Relaxed structures: AsSeCl

In AsSeCl, every Cl atom was replaced by F, Br or I. Each began in the structure of AsSeCl, and the atoms and the lattice relaxed within its symmetry.

AsSeCl (P21/m), relaxed in LDA (VASP):
{"group": "P2_1/m", "cell": {"a": 5.86, "b": 3.674, "c": 6.375, "beta": 90.87}, "sites": [["As", "2e", 0.495, 0.75, 0.7661], ["Cl", "2e", 0.232, 0.75, 0.4081], ["Se", "2e", 0.2396, 0.25, 0.9152]]}

AsSeCl (P21/m), relaxed in HSE06+D3(BJ) (our DFT code):
{"group": "P2_1/m", "cell": {"a": 6.01, "b": 3.687, "c": 6.385, "beta": 90.47}, "sites": [["As", "2e", 0.4937, 0.25, 0.2325], ["Cl", "2e", 0.2243, 0.75, 0.3931], ["Se", "2e", 0.255, 0.25, 0.9175]]}

AsSeCl (P21/m), relaxed in rev-vdW-DF2 (CP2K):
{"group": "P2_1/m", "cell": {"a": 6.083, "b": 3.759, "c": 6.533, "beta": 91.18}, "sites": [["As", "2e", 0.4989, 0.75, 0.7667], ["Cl", "2e", 0.2312, 0.75, 0.404], ["Se", "2e", 0.2475, 0.25, 0.9137]]}

AsSeF (P21/m), relaxed in rVV10 (our DFT code):
{"group": "P2_1/m", "cell": {"a": 4.668, "b": 3.604, "c": 7.641, "beta": 93.86}, "sites": [["As", "2e", 0.47, 0.75, 0.7282], ["F", "2e", 0.2764, 0.75, 0.5093], ["Se", "2e", 0.1786, 0.25, 0.8498]]}

AsSeF (P21/m), relaxed in HSE06+D3(BJ) (our DFT code):
{"group": "P2_1/m", "cell": {"a": 4.641, "b": 3.469, "c": 7.681, "beta": 95.05}, "sites": [["As", "2e", 0.4638, 0.75, 0.7333], ["F", "2e", 0.2746, 0.75, 0.5224], ["Se", "2e", 0.1809, 0.25, 0.8512]]}

AsSeF (P21/m), relaxed in rev-vdW-DF2 (CP2K):
{"group": "P2_1/m", "cell": {"a": 4.664, "b": 3.598, "c": 7.526, "beta": 94.21}, "sites": [["As", "2e", 0.4726, 0.75, 0.7299], ["F", "2e", 0.2726, 0.75, 0.507], ["Se", "2e", 0.1807, 0.25, 0.8529]]}

AsSeBr (P21/m), relaxed in HSE06+D3(BJ) (our DFT code):
{"group": "P2_1/m", "cell": {"a": 6.181, "b": 3.737, "c": 6.561, "beta": 91.12}, "sites": [["As", "2e", 0.4997, 0.75, 0.7741], ["Br", "2e", 0.2218, 0.75, 0.3959], ["Se", "2e", 0.2603, 0.25, 0.9202]]}

AsSeBr (P21/m), relaxed in rev-vdW-DF2 (CP2K):
{"group": "P2_1/m", "cell": {"a": 6.302, "b": 3.819, "c": 6.716, "beta": 91.36}, "sites": [["As", "2e", 0.4955, 0.75, 0.7731], ["Br", "2e", 0.2252, 0.75, 0.4025], ["Se", "2e", 0.2562, 0.25, 0.9182]]}

AsSeI (P21/m), relaxed in rVV10 (our DFT code):
{"group": "P2_1/m", "cell": {"a": 6.679, "b": 3.979, "c": 7.031, "beta": 93.29}, "sites": [["As", "2e", 0.4958, 0.75, 0.7829], ["I", "2e", 0.2189, 0.75, 0.3898], ["Se", "2e", 0.2727, 0.25, 0.9147]]}

AsSeI (P21/m), relaxed in LDA (VASP):
{"group": "P2_1/m", "cell": {"a": 6.524, "b": 3.851, "c": 6.749, "beta": 92.9}, "sites": [["As", "2e", 0.4944, 0.75, 0.7793], ["I", "2e", 0.2207, 0.75, 0.3938], ["Se", "2e", 0.2719, 0.25, 0.9134]]}

AsSeI (P21/m), relaxed in HSE06+D3(BJ) (our DFT code):
{"group": "P2_1/m", "cell": {"a": 6.513, "b": 3.846, "c": 6.784, "beta": 92.7}, "sites": [["As", "2e", 0.4975, 0.75, 0.7825], ["I", "2e", 0.22, 0.75, 0.3898], ["Se", "2e", 0.274, 0.25, 0.9169]]}

AsSeI (P21/m), relaxed in rev-vdW-DF2 (CP2K):
{"group": "P2_1/m", "cell": {"a": 6.843, "b": 3.95, "c": 6.931, "beta": 93.71}, "sites": [["As", "2e", 0.4967, 0.75, 0.7802], ["I", "2e", 0.2227, 0.75, 0.3892], ["Se", "2e", 0.2794, 0.25, 0.9099]]}

AsSeBr (P21/m), held on the lattice of AsSeCl, relaxed in r2SCAN+D3(BJ) (our DFT code):
{"group": "P2_1/m", "cell": {"a": 6.162, "b": 3.724, "c": 6.437, "beta": 90.53}, "sites": [["As", "2e", 0.4972, 0.75, 0.7708], ["Br", "2e", 0.2157, 0.75, 0.402], ["Se", "2e", 0.2555, 0.25, 0.9196]]}

AsSeBr (P21/m), held on the lattice of AsSeCl, relaxed in rVV10 (our DFT code):
{"group": "P2_1/m", "cell": {"a": 6.033, "b": 3.793, "c": 6.604, "beta": 91.31}, "sites": [["As", "2e", 0.489, 0.75, 0.7717], ["Br", "2e", 0.2144, 0.75, 0.4035], ["Se", "2e", 0.2411, 0.25, 0.9198]]}

AsSeBr (P21/m), held on the lattice of AsSeCl, relaxed in HSE06+D3(BJ) (our DFT code):
{"group": "P2_1/m", "cell": {"a": 6.013, "b": 3.687, "c": 6.384, "beta": 90.45}, "sites": [["As", "2e", 0.4957, 0.75, 0.7711], ["Br", "2e", 0.2143, 0.75, 0.4017], ["Se", "2e", 0.2501, 0.25, 0.9214]]}

AsSeBr (P21/m), held on the lattice of AsSeCl, relaxed in rev-vdW-DF2 (CP2K):
{"group": "P2_1/m", "cell": {"a": 6.083, "b": 3.759, "c": 6.533, "beta": 91.17}, "sites": [["As", "2e", 0.4907, 0.75, 0.7704], ["Br", "2e", 0.2163, 0.75, 0.4043], ["Se", "2e", 0.2437, 0.25, 0.9189]]}
